Relaxed structures: PtGe2

A uniaxial stress strained PtGe2 along [001]. Positive strain is tensile. The atoms and the rest of the lattice relaxed, so that the only stress is the imposed one.

PtGe2 (Pnnm), relaxed in BEEF-vdW (VASP):
{"group": "Pnnm", "cell": {"a": 5.85, "b": 6.323, "c": 3.023}, "sites": [["Ge", "4g", 0.1689, 0.3724, 0], ["Pt", "2a", 0, 0, 0]]}

PtGe2 (Pnnm), relaxed in HSE12 (our DFT code):
{"group": "Pnnm", "cell": {"a": 5.779, "b": 6.214, "c": 2.909}, "sites": [["Ge", "4g", 0.1665, 0.3723, 0], ["Pt", "2a", 0, 0, 0]]}

PtGe2 (Pnnm), +1.2% uniaxial strain along [001], relaxed in r2SCAN (our DFT code):
{"group": "Pnnm", "cell": {"a": 5.744, "b": 6.216, "c": 2.992}, "sites": [["Ge", "4g", 0.1693, 0.3735, 0], ["Pt", "2a", 0, 0, 0]]}

PtGe2 (Pnnm), +1.2% uniaxial strain along [001], relaxed in PBEsol (our DFT code):
{"group": "Pnnm", "cell": {"a": 5.743, "b": 6.213, "c": 2.949}, "sites": [["Ge", "4g", 0.1677, 0.3712, 0], ["Pt", "2a", 0, 0, 0]]}

PtGe2 (Pnnm), +1.2% uniaxial strain along [001], relaxed in HSE12 (our DFT code):
{"group": "Pnnm", "cell": {"a": 5.766, "b": 6.201, "c": 2.942}, "sites": [["Ge", "4g", 0.1678, 0.3728, 0], ["Pt", "2a", 0, 0, 0]]}

PtGe2 (Pnnm), +2.4% uniaxial strain along [001], relaxed in r2SCAN (our DFT code):
{"group": "Pnnm", "cell": {"a": 5.723, "b": 6.198, "c": 3.027}, "sites": [["Ge", "4g", 0.1711, 0.374, 0], ["Pt", "2a", 0, 0, 0]]}

PtGe2 (Pnnm), +2.4% uniaxial strain along [001], relaxed in PBEsol (our DFT code):
{"group": "Pnnm", "cell": {"a": 5.723, "b": 6.197, "c": 2.984}, "sites": [["Ge", "4g", 0.1693, 0.3717, 0], ["Pt", "2a", 0, 0, 0]]}

PtGe2 (Pnnm), +2.4% uniaxial strain along [001], relaxed in HSE12 (our DFT code):
{"group": "Pnnm", "cell": {"a": 5.759, "b": 6.175, "c": 2.977}, "sites": [["Ge", "4g", 0.1697, 0.3738, 0], ["Pt", "2a", 0, 0, 0]]}

PtGe2 (Pnnm), +3.6% uniaxial strain along [001], relaxed in r2SCAN (our DFT code):
{"group": "Pnnm", "cell": {"a": 5.696, "b": 6.189, "c": 3.063}, "sites": [["Ge", "4g", 0.1724, 0.3742, 0], ["Pt", "2a", 0, 0, 0]]}

PtGe2 (Pnnm), +3.6% uniaxial strain along [001], relaxed in PBEsol (our DFT code):
{"group": "Pnnm", "cell": {"a": 5.7, "b": 6.184, "c": 3.019}, "sites": [["Ge", "4g", 0.1709, 0.3721, 0], ["Pt", "2a", 0, 0, 0]]}

PtGe2 (Pnnm), +3.6% uniaxial strain along [001], relaxed in BEEF-vdW (VASP):
{"group": "Pnnm", "cell": {"a": 5.744, "b": 6.316, "c": 3.133}, "sites": [["Ge", "4g", 0.1727, 0.3721, 0], ["Pt", "2a", 0, 0, 0]]}

PtGe2 (Pnnm), +3.6% uniaxial strain along [001], relaxed in HSE12 (our DFT code):
{"group": "Pnnm", "cell": {"a": 5.754, "b": 6.144, "c": 3.012}, "sites": [["Ge", "4g", 0.1719, 0.375, 0], ["Pt", "2a", 0, 0, 0]]}

PtGe2 (Pnnm), +3.6% uniaxial strain along [001], relaxed in HSE06 (our DFT code):
{"group": "Pnnm", "cell": {"a": 5.761, "b": 6.148, "c": 3.025}, "sites": [["Ge", "4g", 0.1725, 0.375, 0], ["Pt", "2a", 0, 0, 0]]}

PtGe2 (Pnnm), +3.6% uniaxial strain along [001], other dimensions held, relaxed in r2SCAN (our DFT code):
{"group": "Pnnm", "cell": {"a": 5.763, "b": 6.233, "c": 3.063}, "sites": [["Ge", "4g", 0.1727, 0.3744, 0], ["Pt", "2a", 0, 0, 0]]}

PtGe2 (Pnnm), +3.6% uniaxial strain along [001], other dimensions held, relaxed in PBEsol (our DFT code):
{"group": "Pnnm", "cell": {"a": 5.764, "b": 6.226, "c": 3.019}, "sites": [["Ge", "4g", 0.1712, 0.3722, 0], ["Pt", "2a", 0, 0, 0]]}

PtGe2 (Pnnm), +3.6% uniaxial strain along [001], other dimensions held, relaxed in HSE12 (our DFT code):
{"group": "Pnnm", "cell": {"a": 5.777, "b": 6.22, "c": 3.012}, "sites": [["Ge", "4g", 0.171, 0.3738, 0], ["Pt", "2a", 0, 0, 0]]}
